Au2InGaS4 (P2221)

Au2InGaS4 was modelled from AgInS2 (I-42d) by making a 2 + 2 superlattice of In and Sc (001) planes, then replacing Ag by Au, then replacing Sc by Ga.

How was it computed?
The geometry is from PBEsol (VASP, 450 eV cutoff) under symmetry constraints. Single-point runs followed with the hybrid HSE06 (VASP) and MGGAC (VASP).

Computing times, on virtual CPUs of a shared Intel Xeon server
Method | k-points | One run
PBEsol (VASP) | 6×6×3 | not given
r2SCAN (GPAW) | 6×6×3 | 11 min on 8 CPUs
MGGAC (VASP) | 6×6×3 | not given
HSE06 (VASP) | 3×4×2 | not given
One run is the wall time to compute the 16-atom cell from scratch, at fixed geometry with those k-points, plus any analysis of its bands, orbitals and charges, which differs between methods.

The formation energy's elemental references include the S8 molecule. MGGAC is a meta-GGA whose exchange comes from a model hole and depends on the kinetic energy density alone.

Where are the atoms?
Orthorhombic, P2221 (No. 17), with a = 5.672 Å, b = 11.104 Å, c = 5.623 Å
S 2a (0.227, 0, 0), 2b (0.248, 1/2, 0), 4e (0.236, 0.2360, 0.512)
Au 2d (1/2, 0.1197, 1/4), 2c (0, 0.3673, 1/4)
Ga 2c (0, 0.1173, 3/4)
In 2d (1/2, 0.6319, 1/4)

In has 4 S at 2.48 to 2.49 Å; Ga has 4 S at 2.30 to 2.31 Å; Au has 4 S at 2.47 to 2.48 Å.

What does the calculation predict?
Property | Method and value
Band gap (eV) | PBEsol gives 0.00, HSE06 gives 0.60, MGGAC gives 0.50
Formation energy (eV/atom) | PBEsol gives −0.327
Volume per atom (Å³) | PBEsol gives 22.13
Harmonic-mean electron mass (m_e) | MGGAC gives 0.105
Harmonic-mean hole mass (m_e) | MGGAC gives 0.29

It has no band gap in PBEsol. The machine-learned potential PET-MAD-S 1.6 has no result, as it relaxes the crystal to another structure.